Relaxed structures: Nb2CN

A uniaxial stress strained Nb2CN along [001]. Positive strain is tensile. Indices refer to the conventional cell of the ordered crystal (Pmmn). On the cubic axes of the simpler crystal in which C and N aren't told apart, [001] is of the type <110>. The atoms and the rest of the lattice relaxed, so that the only stress is the imposed one.

Nb2CN (Pmmn), -2% uniaxial strain along [001], relaxed in PBEsol (VASP):
{"group": "Pmmn", "origin": 2, "cell": {"a": 3.158, "b": 4.402, "c": 6.149}, "sites": [["C", "2a", 0.25, 0.25, 0.6255], ["N", "2a", 0.25, 0.25, 0.1249], ["Nb", "2b", 0.25, 0.75, 0.1324], ["Nb", "2b", 0.25, 0.75, 0.6179]]}

Nb2CN (Pmmn), -1% uniaxial strain along [001], relaxed in PBEsol (VASP):
{"group": "Pmmn", "origin": 2, "cell": {"a": 3.142, "b": 4.4, "c": 6.212}, "sites": [["C", "2a", 0.25, 0.25, 0.6255], ["N", "2a", 0.25, 0.25, 0.1252], ["Nb", "2b", 0.25, 0.75, 0.1329], ["Nb", "2b", 0.25, 0.75, 0.6171]]}

Nb2CN (Pmmn), +1% uniaxial strain along [001], relaxed in PBEsol (VASP):
{"group": "Pmmn", "origin": 2, "cell": {"a": 3.111, "b": 4.393, "c": 6.337}, "sites": [["C", "2a", 0.25, 0.25, 0.6255], ["N", "2a", 0.25, 0.25, 0.126], ["Nb", "2b", 0.25, 0.75, 0.1337], ["Nb", "2b", 0.25, 0.75, 0.6157]]}

Nb2CN (Pmmn), +2% uniaxial strain along [001], relaxed in PBEsol (VASP):
{"group": "Pmmn", "origin": 2, "cell": {"a": 3.097, "b": 4.39, "c": 6.4}, "sites": [["C", "2a", 0.25, 0.25, 0.6255], ["N", "2a", 0.25, 0.25, 0.1263], ["Nb", "2b", 0.25, 0.75, 0.1341], ["Nb", "2b", 0.25, 0.75, 0.615]]}

Nb2CN (Pmmn), +2% uniaxial strain along [001], other dimensions held, relaxed in PBEsol (VASP):
{"group": "Pmmn", "origin": 2, "cell": {"a": 3.126, "b": 4.397, "c": 6.4}, "sites": [["C", "2a", 0.25, 0.25, 0.6256], ["N", "2a", 0.25, 0.25, 0.1263], ["Nb", "2b", 0.25, 0.75, 0.1349], ["Nb", "2b", 0.25, 0.75, 0.6144]]}
